Relaxed structures from a DFT study of Si on O's site in HfO2 (Pca21)

They can include metastable forms and reference structures, such as a clean host or a free molecule. Learned potentials proposed many of the starting structures, and made any amorphous part.

A periodic cell (Hf64O127Si, charge +6), relaxed in r2SCAN:
192
Lattice="0 10.0601 10.1175 0 10.0601 -10.1175 -10.4923 10.0601 0" pbc="T T T"
O -0.375 10.041 -8.782
O -3.83 14.882 -8.834
O -6.49 15.296 -8.84
O -1.621 12.239 -8.392
O -7.21 17.959 -8.364
Hf -5.506 13.967 -7.56
Hf -8.062 16.232 -7.628
Hf -3.201 11.277 -7.479
Si -0.414 11.251 -7.483
Hf -0.097 8.516 -7.321
O -1.581 10.192 -6.637
O -9.631 20.386 -6.646
O -4.099 14.909 -6.302
O -1.434 15.102 -6.343
O -6.737 15.296 -6.303
O -0.612 12.518 -6.223
O -6.766 20.165 -6.218
O -8.85 17.57 -6.046
O -3.433 12.298 -5.758
O -6.009 12.924 -5.797
O -3.351 17.24 -5.763
O -6.031 17.858 -5.789
O -0.855 7.842 -5.621
O -8.633 22.394 -5.546
Hf -7.73 13.896 -5.051
Hf -2.566 8.875 -5.03
Hf -5.203 11.278 -4.966
Hf -2.556 13.96 -5.017
Hf -10.372 16.198 -5.007
Hf -5.105 16.249 -5.025
Hf -7.666 18.821 -4.903
Hf -10.355 21.493 -4.652
O -1.23 10.155 -3.871
O -9.066 20.022 -3.898
O -1.243 5.231 -3.785
O -3.865 9.903 -3.767
O -6.485 10.234 -3.759
O -9.109 14.905 -3.793
O -3.828 14.883 -3.767
O -6.474 15.253 -3.778
O -1.255 15.256 -3.793
O -3.827 19.921 -3.779
O -9.103 24.962 -3.772
O -6.428 20.247 -3.728
O -1.663 12.719 -3.567
O -7.142 12.871 -3.285
O -9.726 17.315 -3.331
O -7.1 22.95 -3.283
O -1.973 7.896 -3.223
O -4.49 12.284 -3.246
O -4.53 17.25 -3.245
O -7.128 17.883 -3.213
O -1.896 17.938 -3.248
O -9.693 22.348 -3.014
Hf -0.203 3.867 -2.552
Hf -2.833 6.224 -2.529
Hf -0.206 8.845 -2.521
Hf -5.411 8.891 -2.535
Hf -8.035 11.235 -2.51
Hf -2.814 11.224 -2.511
Hf -5.432 13.925 -2.491
Hf -0.196 13.981 -2.456
Hf -8.067 16.226 -2.481
Hf -2.802 16.285 -2.509
Hf -5.366 18.921 -2.466
Hf -7.957 21.286 -2.464
O -1.453 5.251 -1.275
O -4.035 9.879 -1.263
O -6.64 10.244 -1.25
O -1.415 10.245 -1.301
O -9.325 14.923 -1.264
O -4.053 14.927 -1.254
O -1.442 15.249 -1.263
O -6.672 15.287 -1.262
O -9.27 19.906 -1.314
O -9.278 24.931 -1.255
O -4.012 19.921 -1.248
O -6.634 20.287 -1.227
O -0.771 2.926 -0.771
O -3.365 12.247 -0.767
O -0.74 17.894 -0.753
O -3.369 22.314 -0.753
O -8.585 27.302 -0.756
O -3.379 7.203 -0.712
O -5.959 7.873 -0.732
O -0.739 7.879 -0.749
O -8.609 12.281 -0.75
O -5.991 12.915 -0.733
O -0.761 12.892 -0.749
O -8.616 17.258 -0.709
O -3.335 17.293 -0.715
O -5.974 17.943 -0.694
O -5.984 22.94 -0.748
O -8.552 22.237 -0.645
Hf -10.343 11.352 -0.172
Hf -2.529 3.901 -0.101
Hf -7.6 8.797 -0.055
Hf -5.074 6.187 0.027
Hf -2.488 8.894 -0.002
Hf -5.118 11.232 0.014
Hf -2.482 13.889 0.041
Hf -7.699 13.953 -0.023
Hf -10.359 16.286 0.008
Hf -5.091 16.278 0.012
Hf -7.724 18.946 0.016
Hf -2.417 18.867 0.048
Hf -10.333 21.273 -0.008
Hf -5.096 21.265 -0.024
Hf -7.71 23.94 0.022
Hf -10.335 26.277 -0.024
O -1.262 5.067 1.247
O -3.921 9.847 1.271
O -1.264 10.23 1.252
O -6.626 10.297 1.322
O -9.094 14.896 1.27
O -3.858 14.908 1.272
O -6.475 15.337 1.263
O -1.22 15.263 1.27
O -9.119 19.908 1.267
O -3.793 19.936 1.28
O -6.454 20.308 1.292
O -9.1 24.939 1.268
O -9.73 27.323 1.647
O -7.168 13.024 1.747
O -4.601 22.404 1.72
O -4.588 7.183 1.844
O -1.939 7.833 1.767
O -9.665 12.176 1.82
O -4.567 12.246 1.763
O -1.955 12.905 1.828
O -9.837 17.219 1.832
O -4.538 17.285 1.804
O -1.86 17.924 1.847
O -7.213 17.954 1.822
O -9.836 22.276 1.803
O -7.204 22.988 1.84
Hf -0.083 4 2.502
Hf -5.492 8.875 2.547
Hf -0.215 8.886 2.532
Hf -2.853 11.219 2.54
Hf -0.202 13.887 2.548
Hf -5.414 13.956 2.486
Hf -2.831 16.241 2.543
Hf -8.09 21.291 2.546
Hf -2.848 6.224 2.56
Hf -8.049 16.288 2.554
Hf -5.501 18.903 2.564
Hf -7.759 11.553 2.914
O -4.122 9.86 3.811
O -1.48 10.226 3.81
O -9.319 14.916 3.817
O -4.078 14.889 3.806
O -6.663 15.241 3.805
O -1.453 15.282 3.809
O -9.357 19.923 3.827
O -6.758 20.303 3.833
O -9.312 25.038 3.797
O -4.195 19.966 3.865
O -6.164 12.68 4.091
O -0.764 7.832 4.304
O -3.413 12.242 4.325
O -3.4 17.286 4.312
O -6.028 17.921 4.335
O -8.642 22.31 4.341
O -0.744 12.917 4.36
O -8.606 17.25 4.358
Hf -2.47 8.869 5.085
Hf -5.077 11.197 5.112
Hf -2.496 13.895 5.066
Hf -10.34 16.306 5.108
Hf -5.097 16.27 5.064
Hf -7.755 18.942 5.09
Hf -10.362 21.293 5.094
Hf -7.686 14.004 5.151
O -3.855 14.907 6.334
O -6.452 15.274 6.346
O -1.216 10.232 6.375
O -9.094 19.928 6.396
O -4.528 12.232 6.841
O -4.554 17.284 6.838
O -1.931 12.913 6.86
O -9.793 17.261 6.87
O -7.167 17.945 6.893
O -9.803 22.28 6.921
Hf -0.171 8.866 7.631
Hf -2.797 11.226 7.603
Hf -5.414 13.9 7.616
Hf -8.025 16.268 7.613
O -4.039 14.895 8.87
O -6.65 15.265 8.871
O -1.41 10.27 8.954
O -9.25 19.907 9.013

A periodic cell (Hf64O127Si, charge +5, atomic moments summing to 0.5 μB), relaxed in r2SCAN:
192
Lattice="0 10.0601 10.1175 0 10.0601 -10.1175 -10.4923 10.0601 0" pbc="T T T"
O -9.077 19.982 -8.855
O -1.227 10.231 -8.813
O -6.337 15.224 -8.829
O -7.13 17.925 -8.309
Hf -8.005 16.253 -7.557
Hf -0.159 8.827 -7.533
Hf -2.829 11.133 -7.543
Hf -5.393 13.876 -7.528
O -1.399 10.227 -6.3
O -4.065 14.933 -6.284
O -6.661 15.263 -6.298
O -9.242 19.958 -6.322
O -0.683 7.883 -5.759
O -3.365 12.249 -5.837
O -5.96 12.906 -5.759
O -8.566 17.265 -5.77
O -5.954 17.957 -5.773
O -3.356 17.296 -5.732
O -0.797 12.829 -5.624
Hf -2.454 8.861 -5.026
Hf -5.067 11.222 -5.04
Hf -7.699 13.904 -5.03
Hf -2.512 13.9 -5.027
Hf -10.297 16.265 -5.045
Hf -5.116 16.275 -5.016
Hf -7.68 18.936 -5.05
Hf -10.307 21.214 -5.001
O -1.21 15.277 -3.85
O -1.208 5.228 -3.814
O -3.829 9.875 -3.794
O -6.455 10.263 -3.776
O -1.202 10.251 -3.784
O -3.844 14.906 -3.784
O -6.464 15.276 -3.778
O -9.056 19.931 -3.792
O -3.817 19.915 -3.78
O -6.435 20.277 -3.792
O -9.059 24.965 -3.772
O -9.074 14.892 -3.692
O -1.895 7.883 -3.258
O -4.497 12.249 -3.291
O -1.871 17.926 -3.254
O -9.733 22.297 -3.293
O -7.14 22.943 -3.282
O -7.14 12.914 -3.215
O -1.923 12.94 -3.209
O -9.756 17.259 -3.233
O -4.525 17.251 -3.223
O -7.146 17.923 -3.249
Hf -0.197 3.864 -2.634
Hf -7.989 11.2 -2.583
Hf -5.362 13.922 -2.567
Hf -2.797 6.222 -2.534
Hf -5.406 8.876 -2.525
Hf -0.152 8.9 -2.546
Hf -2.772 11.245 -2.507
Hf -0.147 13.915 -2.531
Hf -2.767 16.24 -2.532
Hf -8.008 16.307 -2.509
Hf -5.39 18.938 -2.511
Hf -8.011 21.289 -2.488
O -1.484 5.197 -1.266
O -4.014 9.848 -1.261
O -1.389 10.245 -1.263
O -4.005 14.88 -1.255
O -6.615 15.28 -1.261
O -1.375 15.282 -1.279
O -9.258 19.906 -1.257
O -4.018 19.918 -1.253
O -6.635 20.28 -1.259
O -6.661 10.266 -1.242
O -9.256 24.951 -1.247
O -9.507 14.769 -1.04
O -3.333 7.21 -0.754
O -0.71 7.904 -0.804
O -5.84 12.823 -0.792
O -0.653 2.789 -0.7
O -5.933 7.882 -0.717
O -3.28 12.199 -0.697
O -0.66 12.897 -0.737
O -8.609 17.193 -0.686
O -3.286 17.247 -0.731
O -5.949 17.911 -0.725
O -0.657 17.974 -0.691
O -8.549 22.27 -0.705
O -3.279 22.266 -0.742
O -5.932 22.935 -0.748
O -8.553 27.33 -0.722
O -8.715 12.475 -0.478
Hf -2.543 3.874 -0.07
Hf -5.042 6.221 0.026
Hf -7.647 8.852 0.013
Hf -2.435 8.88 -0.029
Hf -10.384 10.969 -0.028
Hf -4.993 11.166 0.03
Hf -2.394 13.895 0.005
Hf -4.986 16.28 0.016
Hf -7.661 18.935 0.004
Hf -2.456 18.899 0.021
Hf -10.301 21.281 0.019
Hf -5.056 21.277 0.001
Hf -7.651 23.951 0.027
Hf -10.28 26.31 0.016
Hf -7.278 13.879 0.069
Hf -10.383 16.439 0.071
Si -9.941 13.641 0.254
O -0.73 4.544 1.043
O -3.598 4.91 1.305
O -3.768 9.824 1.287
O -1.173 10.146 1.28
O -6.406 10.203 1.276
O -8.866 14.652 1.273
O -3.74 14.881 1.289
O -6.296 15.225 1.313
O -1.139 15.248 1.266
O -9.049 19.868 1.281
O -3.832 19.906 1.275
O -6.429 20.281 1.264
O -9.004 24.957 1.295
O -10 12.401 1.54
O -1.735 7.611 1.604
O -4.392 22.359 1.739
O -4.505 7.223 1.828
O -4.463 12.202 1.806
O -6.999 12.81 1.812
O -1.843 12.871 1.8
O -9.73 17.151 1.843
O -4.48 17.263 1.797
O -7.121 17.896 1.788
O -1.88 17.928 1.816
O -9.744 22.265 1.816
O -7.093 22.928 1.817
O -9.748 27.323 1.825
Hf -0.115 8.864 2.548
Hf -7.963 11.189 2.525
Hf -2.745 11.222 2.542
Hf -2.746 16.241 2.544
Hf -5.406 18.912 2.534
Hf -8.019 21.272 2.541
Hf -5.392 8.88 2.558
Hf -5.298 13.855 2.618
Hf -0.13 13.896 2.55
Hf -7.953 16.253 2.562
Hf -2.838 6.292 2.673
Hf -0.007 3.729 2.96
O -1.409 5.107 3.672
O -4.017 9.869 3.813
O -1.38 10.209 3.795
O -6.669 10.273 3.797
O -3.998 14.898 3.833
O -6.629 15.243 3.816
O -1.384 15.261 3.793
O -9.272 19.915 3.799
O -4.022 19.927 3.791
O -6.635 20.291 3.8
O -9.263 24.947 3.847
O -9.234 15.012 3.862
O -8.785 12.441 4.031
O -0.758 7.823 4.27
O -3.327 12.242 4.324
O -8.551 17.299 4.306
O -3.309 17.256 4.342
O -5.935 17.925 4.328
O -5.977 12.876 4.37
O -0.694 12.906 4.369
O -8.557 22.276 4.353
Hf -2.432 8.914 5.096
Hf -5.049 11.219 5.09
Hf -7.665 13.925 5.096
Hf -2.442 13.917 5.059
Hf -10.29 16.332 5.122
Hf -5.048 16.268 5.084
Hf -7.669 18.939 5.065
Hf -10.292 21.288 5.064
O -1.189 10.239 6.331
O -6.445 15.265 6.332
O -9.054 19.931 6.316
O -3.82 14.887 6.352
O -4.511 12.221 6.869
O -1.896 12.907 6.887
O -9.744 17.276 6.859
O -4.53 17.27 6.859
O -7.139 17.942 6.872
O -9.753 22.287 6.898
Hf -0.154 8.862 7.583
Hf -2.797 11.216 7.582
Hf -5.411 13.901 7.594
Hf -8.001 16.245 7.622
O -9.221 19.956 8.824
O -1.407 10.213 8.854
O -4.061 14.879 8.891
O -6.638 15.267 8.874

A periodic cell (Hf64O127Si, charge -2), relaxed in r2SCAN:
192
Lattice="0 10.0601 10.1175 0 10.0601 -10.1175 -10.4923 10.0601 0" pbc="T T T"
O -9.364 19.514 -9.18
O -1.426 10.308 -8.972
O -3.871 14.914 -8.869
O -6.47 15.293 -8.863
O -7.156 17.948 -8.309
O -2.03 13.046 -8.241
Hf -0.123 9.048 -7.628
Hf -2.797 11.251 -7.627
Hf -5.426 13.926 -7.6
Hf -8.066 16.273 -7.57
O -1.454 10.218 -6.347
O -4.043 14.905 -6.335
O -6.658 15.242 -6.34
O -9.124 19.695 -6.265
O -0.702 7.89 -5.751
O -3.303 12.233 -5.754
O -5.947 12.911 -5.79
O -3.342 17.278 -5.792
O -5.957 17.869 -5.808
O -8.515 17.146 -5.686
O -0.674 13.067 -5.548
O -8.393 22.207 -5.404
Hf -10.264 21.311 -5.204
Hf -2.427 8.898 -5.067
Hf -5.057 11.242 -5.074
Hf -7.706 13.922 -5.07
Hf -5.074 16.24 -5.055
Hf -10.322 16.283 -5.072
Hf -2.451 13.92 -5.021
Hf -7.702 18.895 -5.025
O -1.204 5.219 -3.801
O -3.834 9.873 -3.806
O -6.446 10.247 -3.809
O -1.206 10.291 -3.846
O -9.085 14.886 -3.786
O -3.839 14.918 -3.784
O -6.465 15.283 -3.801
O -1.206 15.316 -3.761
O -9.093 19.925 -3.785
O -3.818 19.941 -3.804
O -6.448 20.32 -3.752
O -9.067 24.99 -3.762
O -4.549 12.236 -3.254
O -7.159 12.921 -3.28
O -4.551 17.275 -3.25
O -1.929 17.939 -3.295
O -1.919 7.912 -3.234
O -1.97 12.974 -3.162
O -9.802 17.267 -3.237
O -7.17 17.944 -3.19
O -9.811 22.297 -3.163
O -7.133 23.037 -3.178
Hf -0.169 8.936 -2.574
Hf -8.036 11.221 -2.587
Hf -2.79 11.24 -2.55
Hf -8.071 21.32 -2.571
Hf -0.177 3.843 -2.533
Hf -2.777 6.219 -2.523
Hf -5.417 8.895 -2.528
Hf -5.433 13.917 -2.532
Hf -0.184 13.918 -2.512
Hf -8.069 16.259 -2.532
Hf -2.798 16.271 -2.521
Hf -5.433 18.947 -2.511
O -1.414 5.223 -1.27
O -4.033 9.88 -1.276
O -6.648 10.274 -1.259
O -1.412 10.264 -1.294
O -9.316 14.915 -1.261
O -4.063 14.899 -1.263
O -6.694 15.272 -1.273
O -9.284 19.941 -1.278
O -4.054 19.954 -1.283
O -6.68 20.33 -1.261
O -1.442 15.284 -1.248
O -9.306 24.986 -1.245
O -0.761 2.826 -0.773
O -8.613 12.256 -0.83
O -0.727 17.928 -0.785
O -3.324 7.215 -0.72
O -5.943 7.882 -0.747
O -0.705 7.919 -0.715
O -3.343 12.226 -0.715
O -5.974 12.92 -0.744
O -0.71 12.936 -0.688
O -8.581 17.269 -0.713
O -3.355 17.264 -0.735
O -5.959 17.971 -0.698
O -8.566 22.297 -0.702
O -3.347 22.302 -0.727
O -5.938 23.006 -0.695
O -8.565 27.312 -0.707
Hf -10.321 11.153 -0.143
Hf -2.448 3.855 0.017
Hf -5.084 6.205 -0.005
Hf -7.711 8.901 0.018
Hf -2.45 8.902 -0.013
Hf -5.085 11.244 -0.007
Hf -7.747 13.904 -0.021
Hf -2.455 13.917 -0.008
Hf -10.331 16.295 -0.004
Hf -5.081 16.285 -0.013
Hf -7.718 18.968 -0.013
Hf -2.472 18.959 -0.015
Hf -10.315 21.307 -0.02
Hf -5.101 21.293 -0.001
Hf -7.708 23.99 0.001
Hf -10.325 26.375 0.053
O -1.263 5.304 1.244
O -1.225 10.272 1.233
O -9.104 19.937 1.237
O -3.916 19.907 1.24
O -3.853 9.88 1.25
O -6.48 10.281 1.33
O -9.089 14.944 1.272
O -3.82 14.934 1.258
O -1.217 15.275 1.259
O -6.456 15.371 1.255
O -6.498 20.331 1.256
O -9.079 24.943 1.269
O -7.046 13.052 1.717
O -4.54 7.204 1.791
O -1.94 7.923 1.823
O -4.536 12.26 1.794
O -1.929 12.93 1.813
O -9.794 17.274 1.825
O -4.534 17.271 1.815
O -7.183 17.983 1.822
O -1.887 17.962 1.76
O -9.801 22.287 1.81
O -4.565 22.279 1.809
O -7.174 22.99 1.806
O -9.815 27.245 1.919
Si -9.856 11.827 2.219
Hf -2.822 6.216 2.519
Hf -5.414 8.854 2.541
Hf -0.182 8.906 2.504
Hf -2.803 11.243 2.51
Hf -0.17 13.928 2.519
Hf -5.358 14.018 2.477
Hf -8.029 16.284 2.532
Hf -2.754 16.32 2.517
Hf -5.421 18.97 2.508
Hf -8.048 21.3 2.511
Hf -0.223 4.033 2.608
Hf -7.502 11.527 2.873
O -9.277 19.934 3.742
O -1.451 5.303 3.84
O -3.981 9.858 3.78
O -1.399 10.269 3.759
O -9.253 14.929 3.84
O -4.02 14.907 3.806
O -6.625 15.267 3.794
O -1.413 15.288 3.781
O -4.043 19.948 3.772
O -6.66 20.314 3.779
O -9.291 24.927 3.796
O -6.488 10.124 3.925
O -6.038 12.785 4.153
O -0.685 7.918 4.341
O -3.343 12.246 4.333
O -0.716 12.923 4.324
O -8.563 17.272 4.344
O -3.317 17.273 4.325
O -5.938 17.951 4.33
O -8.569 22.289 4.32
Hf -2.438 8.888 5.028
Hf -2.439 13.933 5.049
Hf -7.686 18.954 5.036
Hf -10.315 21.294 5.021
Hf -5.015 11.193 5.085
Hf -7.685 13.983 5.148
Hf -10.325 16.291 5.088
Hf -5.045 16.288 5.058
O -9.075 19.942 6.232
O -1.21 10.258 6.278
O -3.813 14.918 6.324
O -6.423 15.285 6.317
O -4.538 12.255 6.849
O -1.923 12.918 6.842
O -9.794 22.29 6.822
O -9.774 17.278 6.86
O -4.531 17.276 6.861
O -7.162 17.954 6.861
Hf -0.193 8.885 7.54
Hf -2.795 11.251 7.588
Hf -5.396 13.932 7.619
Hf -8.043 16.295 7.63
O -9.237 19.918 8.684
O -1.439 10.195 8.773
O -6.655 15.289 8.846
O -4.027 14.925 8.854

A periodic cell (Hf64O127Si, charge +4), relaxed in r2SCAN:
192
Lattice="0 10.0601 10.1175 0 10.0601 -10.1175 -10.4923 10.0601 0" pbc="T T T"
O -3.834 14.872 -8.83
O -6.476 15.302 -8.843
O -1.003 10.352 -8.724
O -7.164 17.948 -8.315
O -1.831 12.683 -8.157
Hf -5.494 13.976 -7.561
Hf -8.048 16.268 -7.603
Hf -0.186 8.707 -7.536
Hf -3.213 11.253 -7.523
Si -0.514 11.525 -7.451
O -9.825 20.494 -6.611
O -1.652 10.399 -6.441
O -4.074 14.918 -6.311
O -6.71 15.312 -6.298
O -6.828 20.201 -6.271
O -0.648 12.712 -6.05
O -8.706 17.469 -5.921
O -0.757 7.955 -5.766
O -3.48 12.303 -5.765
O -6.015 12.936 -5.776
O -3.339 17.259 -5.775
O -5.953 17.904 -5.746
O -8.557 22.322 -5.667
Hf -2.515 13.927 -5.058
Hf -2.52 8.915 -5.05
Hf -5.19 11.275 -4.97
Hf -7.732 13.913 -5.042
Hf -5.08 16.241 -5.028
Hf -10.356 16.268 -5.037
Hf -7.615 18.824 -4.899
Hf -10.336 21.457 -4.706
O -9.042 20.006 -3.91
O -1.203 5.224 -3.781
O -3.843 9.9 -3.777
O -1.206 10.175 -3.809
O -9.101 14.918 -3.788
O -3.817 14.861 -3.785
O -6.463 15.266 -3.77
O -1.238 15.252 -3.798
O -3.81 19.925 -3.765
O -9.084 24.958 -3.772
O -6.485 10.236 -3.746
O -6.4 20.264 -3.74
O -1.737 12.759 -3.48
O -1.928 7.867 -3.289
O -7.159 12.897 -3.254
O -9.731 17.31 -3.304
O -7.115 22.96 -3.252
O -4.521 12.256 -3.213
O -4.526 17.237 -3.242
O -7.118 17.9 -3.177
O -1.913 17.93 -3.247
O -9.694 22.349 -3.062
Hf -0.184 3.848 -2.513
Hf -2.804 6.213 -2.523
Hf -0.192 8.846 -2.515
Hf -5.43 8.869 -2.493
Hf -8.039 11.216 -2.53
Hf -2.808 11.228 -2.507
Hf -5.434 13.916 -2.487
Hf -0.179 13.985 -2.471
Hf -8.055 16.218 -2.487
Hf -2.802 16.259 -2.523
Hf -5.357 18.917 -2.476
Hf -7.958 21.292 -2.484
O -1.431 5.203 -1.266
O -4.034 9.877 -1.254
O -1.413 10.243 -1.277
O -9.296 14.905 -1.254
O -4.046 14.92 -1.257
O -1.422 15.272 -1.263
O -9.267 19.915 -1.319
O -6.664 10.26 -1.226
O -6.67 15.276 -1.246
O -4.015 19.926 -1.248
O -6.634 20.287 -1.242
O -9.274 24.953 -1.249
O -0.732 7.868 -0.756
O -0.714 2.86 -0.664
O -3.342 7.202 -0.717
O -5.952 7.885 -0.711
O -8.598 12.242 -0.708
O -3.333 12.255 -0.747
O -5.971 12.919 -0.693
O -0.733 12.915 -0.736
O -8.605 17.256 -0.71
O -3.344 17.28 -0.727
O -5.956 17.944 -0.68
O -0.728 17.948 -0.705
O -8.543 22.249 -0.657
O -3.344 22.279 -0.692
O -5.977 22.961 -0.74
O -8.577 27.327 -0.716
Hf -10.279 11.193 -0.125
Hf -2.491 3.863 -0.037
Hf -5.076 6.206 0.006
Hf -7.687 8.892 0.03
Hf -2.472 8.899 0.014
Hf -5.079 11.228 0.023
Hf -7.699 13.912 0.006
Hf -2.466 13.912 0.039
Hf -10.344 16.281 -0.006
Hf -5.098 16.253 0.025
Hf -7.72 18.945 0.006
Hf -2.481 18.905 0
Hf -10.326 21.287 -0.008
Hf -5.126 21.279 -0.032
Hf -7.708 23.961 0.025
Hf -10.318 26.313 -0.014
O -1.273 5.184 1.246
O -8.975 10.022 1.239
O -3.83 9.872 1.284
O -1.222 10.248 1.262
O -6.406 10.261 1.324
O -9.113 14.868 1.273
O -3.852 14.912 1.273
O -6.483 15.272 1.277
O -1.223 15.302 1.275
O -9.112 19.912 1.251
O -3.884 19.912 1.266
O -6.491 20.315 1.282
O -9.097 24.966 1.272
O -4.67 22.37 1.739
O -9.767 27.326 1.734
O -4.554 7.196 1.817
O -1.926 7.867 1.793
O -4.554 12.26 1.8
O -7.262 12.929 1.826
O -1.937 12.933 1.828
O -9.826 17.219 1.821
O -4.556 17.268 1.814
O -7.211 17.939 1.811
O -1.923 17.992 1.817
O -9.824 22.296 1.802
O -7.217 23.011 1.845
Hf -0.136 4.064 2.51
Hf -2.837 6.226 2.539
Hf -0.197 8.885 2.533
Hf -5.432 13.921 2.546
Hf -0.184 13.92 2.545
Hf -2.833 16.255 2.544
Hf -5.507 18.906 2.548
Hf -8.087 21.3 2.535
Hf -5.435 8.874 2.556
Hf -2.819 11.245 2.552
Hf -7.986 11.254 2.625
Hf -8.048 16.271 2.556
O -1.423 5.142 3.787
O -4.113 9.899 3.82
O -1.459 10.234 3.803
O -9.306 14.929 3.822
O -4.053 14.917 3.795
O -6.674 15.271 3.806
O -1.435 15.318 3.813
O -9.338 19.944 3.792
O -4.21 19.969 3.843
O -6.749 20.311 3.827
O -9.307 25.036 3.809
O -0.733 7.868 4.34
O -5.971 12.872 4.298
O -8.603 17.27 4.34
O -3.365 17.309 4.321
O -6.005 17.926 4.333
O -8.627 22.317 4.342
O -3.34 12.242 4.364
O -0.722 12.936 4.351
Hf -2.47 8.883 5.076
Hf -5.068 11.255 5.12
Hf -7.678 13.931 5.098
Hf -2.457 13.922 5.077
Hf -10.325 16.298 5.106
Hf -5.089 16.275 5.075
Hf -7.737 18.944 5.076
Hf -10.348 21.298 5.071
O -3.832 14.914 6.332
O -6.446 15.28 6.341
O -9.097 19.935 6.317
O -1.216 10.244 6.352
O -4.517 12.234 6.889
O -1.917 12.923 6.892
O -9.79 17.251 6.886
O -4.544 17.276 6.868
O -7.168 17.942 6.879
O -9.794 22.282 6.906
Hf -0.183 8.866 7.586
Hf -2.785 11.236 7.608
Hf -5.413 13.925 7.607
Hf -8.019 16.269 7.617
O -9.267 19.895 8.82
O -1.401 10.248 8.913
O -4.024 14.884 8.873
O -6.647 15.273 8.868

A periodic cell (Hf32O63Si, charge +4), relaxed in r2SCAN:
96
Lattice="10.4923 0 0 5.2462 -10.0601 0 5.2462 0 -10.1175" pbc="T T T"
Hf 15.926 -8.897 -10.099
Hf 18.515 -6.198 -10.116
Hf 13.251 -1.216 -10.108
Hf 8.04 -1.135 -10.07
O 11.887 -5.454 -8.905
O 14.501 -4.882 -8.922
O 14.567 -9.893 -8.786
O 19.746 -9.867 -8.838
Si 11.998 -7.153 -8.798
O 17.134 -5.206 -8.844
O 9.225 -4.795 -8.828
O 11.898 -0.209 -8.841
O 6.621 -0.044 -8.832
O 16.408 -7.875 -8.304
O 8.606 -7.252 -8.308
O 13.588 -7.268 -8.272
O 11.193 -2.976 -8.34
O 5.951 -2.825 -8.318
O 13.795 -2.19 -8.291
O 8.543 -2.12 -8.266
Hf 18.146 -8.915 -7.553
Hf 15.586 -6.188 -7.559
Hf 7.642 -3.811 -7.575
Hf 10.374 -1.264 -7.567
Hf 5.035 -1.18 -7.577
Hf 12.934 -3.848 -7.543
Hf 13.085 -9.161 -7.384
Hf 10.027 -6.081 -7.387
O 9.09 -9.87 -6.319
O 6.386 -5.231 -6.323
O 11.635 -5.226 -6.35
O 14.283 -4.893 -6.35
O 8.942 -4.848 -6.263
O 6.487 -0.264 -6.309
O 11.704 -0.207 -6.311
O 14.397 -10.008 -6.221
O 12.37 -7.937 -5.831
O 14.986 -7.288 -5.842
O 12.405 -2.865 -5.808
O 9.775 -2.255 -5.789
O 4.518 -2.187 -5.804
O 7.139 -7.909 -5.743
O 9.717 -7.221 -5.709
O 7.138 -2.898 -5.732
Hf 10.667 -8.921 -5.051
Hf 13.276 -6.252 -5.066
Hf 5.37 -3.86 -5.052
Hf 13.29 -1.194 -5.064
Hf 15.915 -8.91 -5.005
Hf 10.671 -3.863 -5.009
Hf 8.044 -1.27 -4.971
Hf 7.959 -6.241 -4.947
O 14.545 -9.897 -3.75
O 9.261 -9.847 -3.774
O 6.605 -5.211 -3.8
O 11.928 -5.228 -3.808
O 9.28 -4.883 -3.826
O 14.509 -4.861 -3.805
O 6.646 -0.199 -3.787
O 11.919 -0.214 -3.794
O 11.21 -7.886 -3.294
O 13.846 -7.24 -3.294
O 5.954 -2.835 -3.252
O 3.35 -2.172 -3.264
O 5.999 -7.898 -3.193
O 11.223 -2.871 -3.247
O 8.615 -2.185 -3.213
O 8.541 -7.154 -3.092
Hf 7.746 -8.956 -2.59
Hf 10.415 -6.183 -2.591
Hf 7.661 -3.835 -2.59
Hf 12.93 -8.896 -2.535
Hf 5.058 -6.215 -2.531
Hf 12.979 -3.858 -2.539
Hf 5.071 -1.169 -2.517
Hf 10.351 -1.195 -2.512
O 9.243 -4.646 -1.393
O 14.28 -9.9 -1.269
O 6.535 -5.216 -1.31
O 11.761 -5.212 -1.27
O 3.872 -4.85 -1.261
O 6.44 -0.2 -1.253
O 1.222 -0.079 -1.279
O 9.055 -9.819 -1.213
O 12.386 -7.886 -0.729
O 4.506 -7.232 -0.736
O 9.8 -7.155 -0.73
O 7.166 -2.905 -0.713
O 1.938 -2.804 -0.739
O 4.53 -2.157 -0.701
O 9.83 -2.089 -0.653
O 7.029 -7.693 -0.257
Hf 8.291 -5.948 -0.277
Hf 5.229 -9.011 -0.097
Hf 5.376 -3.849 -0.048
Hf 10.746 -3.79 -0.019
